Relaxed structures: TlSnF3

Hydrostatic pressure was applied to TlSnF3. The atoms and the lattice relaxed at each pressure.

TlSnF3 (Pm-3m), at 1.5 GPa, relaxed in PBEsol (ABINIT):
{"group": "Pm-3m", "cell": {"a": 4.587}, "sites": [["F", "3d", 0, 0, 0.5], ["Sn", "1a", 0, 0, 0], ["Tl", "1b", 0.5, 0.5, 0.5]]}

TlSnF3 (Pm-3m), at 3 GPa, relaxed in PBEsol (ABINIT):
{"group": "Pm-3m", "cell": {"a": 4.544}, "sites": [["F", "3d", 0, 0, 0.5], ["Sn", "1a", 0, 0, 0], ["Tl", "1b", 0.5, 0.5, 0.5]]}

TlSnF3 (Pm-3m), at 4.5 GPa, relaxed in PBEsol (ABINIT):
{"group": "Pm-3m", "cell": {"a": 4.508}, "sites": [["F", "3d", 0, 0, 0.5], ["Sn", "1a", 0, 0, 0], ["Tl", "1b", 0.5, 0.5, 0.5]]}
